Crystal record: Ba2CaMnP3 (Cmce)

The starting structure is that of Ba3GaP3 (Cmce), with Ga replaced by Mn, and the Ba on one of its sites replaced by Ca.

VASP relaxed the atoms and the lattice in PBE, with PBE PAW potentials (P, Ca_pv, Mn_pv, Ba_sv_GW), a 520 eV cutoff, Gaussian smearing of 0.1 eV and 4×4×2 k-points along the computed cell's own vectors. The spins are collinear and spin–orbit coupling is left out, so no moment has an orbital part. An atom's moment is the part within a sphere round it, so the atoms' moments needn't add up to the cell's. In a test, such moments on V to Ni lay typically 0.2 to 0.4 μB from measured ordered moments. In a test, a search of spin orders like the one below ended with antiparallel spins for three in four known antiferromagnets, and with parallel ones for seven in eight ferromagnets.

Computing times, on virtual CPUs of a shared Intel Xeon server
Method | k-points | Work | Runs | Total CPU time
PBE (VASP) | 4×4×2 | 1 cell of 28 atoms, relaxed | 9 | 17 h
A total includes any relaxation, mostly from another method's geometry, and further runs for band edges, spin states, other properties or references, whose cells and meshes can differ.

The PBE formation energy is against the pure elements, each relaxed by the same method, and has no fitted corrections. In a test on known compounds, such values lay typically 0.05 eV per atom from measured enthalpies, and over 0.18 in one case of ten. It doesn't show whether the crystal is stable against other compounds.

Property | Method and value
Net spin moment of the 28-atom cell | PBE gives 0.00 μB
Formation energy | PBE gives −0.908 eV/atom
Volume | PBE gives 27.79 Å³ per atom

In PBE the state given has antiparallel spins that cancel, and no gap or one of under 0.1 eV. Its spins started with sizes of 4 μB on Mn. The crystal was first relaxed from a start with parallel spins, and two other patterns of signs were then tried at that geometry. The lower lay 57 meV per atom of Mn below the first state, so it was relaxed in its turn and is the one given. The first had parallel spins, with a net moment of 12.00 μB for this cell. An order that wasn't tried may lie lower. The relaxation kept the symmetry of the atoms and their starting spins. Any distortions of under 0.02 Å were then averaged out.

The crystal is orthorhombic (Cmce). Its 28-atom cell in POSCAR format:
Ba2CaMnP3
1.0
9.4791 -3.266 0
9.4791 3.266 0
0 0 12.565
P Ca Mn Ba
12 4 4 8
Direct
0.2805 0.7195 0.4031
0.7805 0.2195 0.0969
0.2195 0.7805 0.9031
0.7195 0.2805 0.5969
0.5374 0.1679 0.3872
0.3321 0.9626 0.1128
0.9626 0.3321 0.8872
0.1679 0.5374 0.6128
0.4626 0.8321 0.6128
0.6679 0.0374 0.8872
0.0374 0.6679 0.1128
0.8321 0.4626 0.3872
0.8209 0.1791 0.347
0.3209 0.6791 0.153
0.6791 0.3209 0.847
0.1791 0.8209 0.653
0.9275 0.9275 0
0.5725 0.5725 0.5
0.0725 0.0725 0
0.4275 0.4275 0.5
0.1429 0.513 0.8675
0.987 0.3571 0.6325
0.3571 0.987 0.3675
0.513 0.1429 0.1325
0.8571 0.487 0.1325
0.013 0.6429 0.3675
0.6429 0.013 0.6325
0.487 0.8571 0.8675

Spin moments in μB, in the same order of atoms:
PBE: 0.00 0.00 0.00 0.00 0.03 0.03 0.03 0.03 −0.03 −0.03 −0.03 −0.03 0.00 0.00 0.00 0.00 2.86 2.86 −2.86 −2.86 0.00 0.00 0.00 0.00 0.00 0.00 0.00 0.00